Relaxed structures: Mo3SnS8

In Mo3SnS8, every Sn atom was replaced by Ti, Zr, Nb or Hf. Each began in the structure of Mo3SnS8, and the atoms and the lattice relaxed within its symmetry.

Mo3SnS8 (P-6m2), relaxed in r2SCAN+D3(BJ) (VASP):
{"group": "P-6m2", "cell": {"a": 3.274, "c": 24.491}, "sites": [["Mo", "1e", "2/3", "1/3", 0], ["Mo", "2h", "1/3", "2/3", 0.2486], ["S", "2h", "1/3", "2/3", 0.0621], ["S", "2h", "1/3", "2/3", 0.4329], ["S", "2i", "2/3", "1/3", 0.1865], ["S", "2i", "2/3", "1/3", 0.3107], ["Sn", "1f", "2/3", "1/3", 0.5]]}

Mo3SnS8 (P-6m2), relaxed in LDA (SIESTA):
{"group": "P-6m2", "cell": {"a": 3.232, "c": 23.737}, "sites": [["Mo", "1e", "2/3", "1/3", 0], ["Mo", "2h", "1/3", "2/3", 0.2483], ["S", "2h", "1/3", "2/3", 0.0644], ["S", "2h", "1/3", "2/3", 0.4283], ["S", "2i", "2/3", "1/3", 0.1839], ["S", "2i", "2/3", "1/3", 0.3128], ["Sn", "1f", "2/3", "1/3", 0.5]]}

Mo3TiS8 (P-6m2), relaxed in r2SCAN+D3(BJ) (VASP):
{"group": "P-6m2", "cell": {"a": 3.205, "c": 24.45}, "sites": [["Mo", "1e", "2/3", "1/3", 0], ["Mo", "2h", "1/3", "2/3", 0.2502], ["S", "2h", "1/3", "2/3", 0.063], ["S", "2h", "1/3", "2/3", 0.4376], ["S", "2i", "2/3", "1/3", 0.1871], ["S", "2i", "2/3", "1/3", 0.3132], ["Ti", "1f", "2/3", "1/3", 0.5]]}

Mo3TiS8 (P-6m2), relaxed in rev-vdW-DF2 (Quantum ESPRESSO):
{"group": "P-6m2", "cell": {"a": 3.203, "c": 24.52}, "sites": [["Mo", "1e", "2/3", "1/3", 0], ["Mo", "2h", "1/3", "2/3", 0.2505], ["S", "2h", "1/3", "2/3", 0.0635], ["S", "2h", "1/3", "2/3", 0.4373], ["S", "2i", "2/3", "1/3", 0.187], ["S", "2i", "2/3", "1/3", 0.3139], ["Ti", "1f", "2/3", "1/3", 0.5]]}

Mo3TiS8 (P-6m2), relaxed in LDA (SIESTA):
{"group": "P-6m2", "cell": {"a": 3.161, "c": 23.629}, "sites": [["Mo", "1e", "2/3", "1/3", 0], ["Mo", "2h", "1/3", "2/3", 0.2512], ["S", "2h", "1/3", "2/3", 0.0657], ["S", "2h", "1/3", "2/3", 0.4352], ["S", "2i", "2/3", "1/3", 0.1856], ["S", "2i", "2/3", "1/3", 0.3168], ["Ti", "1f", "2/3", "1/3", 0.5]]}

Mo3ZrS8 (P-6m2), relaxed in rev-vdW-DF2 (Quantum ESPRESSO):
{"group": "P-6m2", "cell": {"a": 3.26, "c": 24.628}, "sites": [["Mo", "1e", "2/3", "1/3", 0], ["Mo", "2h", "1/3", "2/3", 0.2476], ["S", "2h", "1/3", "2/3", 0.0625], ["S", "2h", "1/3", "2/3", 0.4324], ["S", "2i", "2/3", "1/3", 0.1852], ["S", "2i", "2/3", "1/3", 0.3101], ["Zr", "1f", "2/3", "1/3", 0.5]]}

Mo3ZrS8 (P-6m2), relaxed in LDA (SIESTA):
{"group": "P-6m2", "cell": {"a": 3.216, "c": 23.792}, "sites": [["Mo", "1e", "2/3", "1/3", 0], ["Mo", "2h", "1/3", "2/3", 0.2476], ["S", "2h", "1/3", "2/3", 0.0644], ["S", "2h", "1/3", "2/3", 0.4303], ["S", "2i", "2/3", "1/3", 0.1832], ["S", "2i", "2/3", "1/3", 0.3121], ["Zr", "1f", "2/3", "1/3", 0.5]]}

Mo3NbS8 (P-6m2), relaxed in r2SCAN+D3(BJ) (VASP):
{"group": "P-6m2", "cell": {"a": 3.209, "c": 24.487}, "sites": [["Mo", "1e", "2/3", "1/3", 0], ["Mo", "2h", "1/3", "2/3", 0.2496], ["Nb", "1f", "2/3", "1/3", 0.5], ["S", "2h", "1/3", "2/3", 0.0629], ["S", "2h", "1/3", "2/3", 0.435], ["S", "2i", "2/3", "1/3", 0.1868], ["S", "2i", "2/3", "1/3", 0.3125]]}

Mo3NbS8 (P-6m2), relaxed in rev-vdW-DF2 (Quantum ESPRESSO):
{"group": "P-6m2", "cell": {"a": 3.208, "c": 24.573}, "sites": [["Mo", "1e", "2/3", "1/3", 0], ["Mo", "2h", "1/3", "2/3", 0.2498], ["Nb", "1f", "2/3", "1/3", 0.5], ["S", "2h", "1/3", "2/3", 0.0633], ["S", "2h", "1/3", "2/3", 0.4345], ["S", "2i", "2/3", "1/3", 0.1865], ["S", "2i", "2/3", "1/3", 0.3131]]}

Mo3NbS8 (P-6m2), relaxed in LDA (SIESTA):
{"group": "P-6m2", "cell": {"a": 3.167, "c": 23.748}, "sites": [["Mo", "1e", "2/3", "1/3", 0], ["Mo", "2h", "1/3", "2/3", 0.2497], ["Nb", "1f", "2/3", "1/3", 0.5], ["S", "2h", "1/3", "2/3", 0.0653], ["S", "2h", "1/3", "2/3", 0.4325], ["S", "2i", "2/3", "1/3", 0.1845], ["S", "2i", "2/3", "1/3", 0.315]]}

Mo3HfS8 (P-6m2), relaxed in r2SCAN+D3(BJ) (VASP):
{"group": "P-6m2", "cell": {"a": 3.256, "c": 24.572}, "sites": [["Hf", "1f", "2/3", "1/3", 0.5], ["Mo", "1e", "2/3", "1/3", 0], ["Mo", "2h", "1/3", "2/3", 0.2478], ["S", "2h", "1/3", "2/3", 0.0621], ["S", "2h", "1/3", "2/3", 0.4341], ["S", "2i", "2/3", "1/3", 0.1857], ["S", "2i", "2/3", "1/3", 0.3099]]}

Mo3HfS8 (P-6m2), relaxed in rev-vdW-DF2 (Quantum ESPRESSO):
{"group": "P-6m2", "cell": {"a": 3.255, "c": 24.636}, "sites": [["Hf", "1f", "2/3", "1/3", 0.5], ["Mo", "1e", "2/3", "1/3", 0], ["Mo", "2h", "1/3", "2/3", 0.2478], ["S", "2h", "1/3", "2/3", 0.0625], ["S", "2h", "1/3", "2/3", 0.4334], ["S", "2i", "2/3", "1/3", 0.1854], ["S", "2i", "2/3", "1/3", 0.3104]]}

Mo3HfS8 (P-6m2), relaxed in LDA (SIESTA):
{"group": "P-6m2", "cell": {"a": 3.208, "c": 23.788}, "sites": [["Hf", "1f", "2/3", "1/3", 0.5], ["Mo", "1e", "2/3", "1/3", 0], ["Mo", "2h", "1/3", "2/3", 0.2479], ["S", "2h", "1/3", "2/3", 0.0646], ["S", "2h", "1/3", "2/3", 0.4315], ["S", "2i", "2/3", "1/3", 0.1834], ["S", "2i", "2/3", "1/3", 0.3125]]}
